Ti3Fe5B2 (P4/mbm)

The starting structure is that of Ti3Co5B2 (P4/mbm), with Co replaced by Fe.

VASP relaxed the atoms and the lattice in PBE, with PBE PAW potentials (B, Ti_pv, Fe_pv), a 520 eV cutoff, Gaussian smearing of 0.1 eV and 3×3×9 k-points along the computed cell's own vectors. The spins are collinear and spin–orbit coupling is left out, so no moment has an orbital part. An atom's moment is the part within a sphere round it, so the atoms' moments needn't add up to the cell's. In a test, a search of spin orders like the one below ended with antiparallel spins for three in four known antiferromagnets, and with parallel ones for seven in eight ferromagnets.

Computing times, on virtual CPUs of a shared server
Method | k-points | Work | Runs | Total CPU time
PBE (VASP) | 3×3×9 | 1 cell of 20 atoms, relaxed | 4 | 2 h
A total includes any relaxation, mostly from another method's geometry, and further runs for band edges, spin states, other properties or references, whose cells and meshes can differ.

The PBE formation energy is against the pure elements, each relaxed by the same method, and has no fitted corrections. In a test on known compounds, such values lay typically 0.05 eV per atom from measured enthalpies, and over 0.18 in one case of ten. It doesn't show whether the crystal is stable against other compounds.

The crystal is tetragonal, P4/mbm (No. 127), with a = 8.646 Å, c = 2.900 Å. These and the sites are of the conventional cell, and the computed one has 20 atoms.

Element | Site | Position | Spin moment in PBE (μB)
B | 4g | 0.1223, 0.3777, 0 | −0.02
Ti | 2a | 0, 0, 0 | −0.11
Ti | 4g | 0.3253, 0.1747, 0 | −0.12
Fe | 2c | 0, 1/2, 1/2 | 0.14
Fe | 8j | 0.0697, 0.2191, 1/2 | 0.33

Net spin moment of the 20-atom cell: PBE gives 1.97 μB
Formation energy: PBE gives −0.492 eV/atom
Volume: PBE gives 10.84 Å³ per atom

In PBE the state given has parallel spins, and no gap or one of under 0.1 eV. Its spins started with sizes of 3 μB on Fe. The crystal was first relaxed from a start with parallel spins, and two other patterns of signs were then tried at that geometry. The first state is the one given. The nearest other had no atom with a moment of 0.1 μB or more, with a net moment of 0.00 μB for this cell, and lay 2 meV per atom of Fe above it. So small a difference leaves the true order open. The relaxation kept the symmetry of the atoms and their starting spins. Any distortions of under 0.02 Å were then averaged out.